La2BiAlO6 (I4/m)

La2BiAlO6 was derived from La2RuAlO6 (I4/m; itself made from LaAlO3 by substitution) by replacing Ru by Bi.

Structure relaxed by PBEsol in the program VASP. Relaxed separately: the machine-learned potential PET-OMat-S.

Computing times, on virtual CPUs of a shared server
Method | k-points | One run
PBEsol (VASP) | 7×7×7 | 2.5 min on 2 CPUs
MS2 (VASP) | 7×7×7 | 7.8 min on 2 CPUs
PET-OMat-S | n/a | under 1 s on 1 CPU
One run is the wall time to compute the 10-atom cell from scratch, at fixed geometry with those k-points, plus any analysis of its bands, orbitals and charges, which differs between methods.

A machine-learned potential finds that this structure, once disturbed, distorts and gains at least 89 meV per atom. Spin-orbit coupling is left out of the properties listed below, though the crystal holds Bi.

The crystal is tetragonal (I4/m). Its primitive cell in JSON:
{"lattice_angstrom": [[-2.8686, -2.8686, 4.0854], [2.8686, 2.8686, 4.0854], [-2.8686, 2.8686, -4.0854]], "species": ["O", "O", "O", "O", "O", "O", "Al", "Bi", "La", "La"], "fractional": [[0.8562, 0.3059, 0.1621], [0.1438, 0.6941, 0.8379], [0.3059, 0.1438, 0.4497], [0.6941, 0.8562, 0.5503], [0.7732, 0.7732, 0.0], [0.2268, 0.2268, 0.0], [0.0, 0.0, 0.0], [0.5, 0.5, 0.0], [0.75, 0.25, 0.5], [0.25, 0.75, 0.5]]}

La has 8 O at 2.47 to 2.87 Å; Al has 6 O at 1.85 to 1.94 Å; Bi has 6 O at 2.23 to 2.33 Å.

Property | PBEsol | PET-OMat-S
Band gap (eV) | 1.72 | n/a
Formation energy (eV/atom) | −2.726 | n/a
Volume per atom (Å³) | 13.45 | 13.94
Harmonic-mean electron mass (m_e) | 0.912 | n/a
Harmonic-mean hole mass (m_e) | 2.78 | n/a

In PBEsol the gap is indirect; the valence edge is mainly O p and Bi s; the conduction edge is mainly La d.

At 0 K, PET-OMat-S finds it unstable, with imaginary vibration at the zone centre (down to 181i cm⁻¹).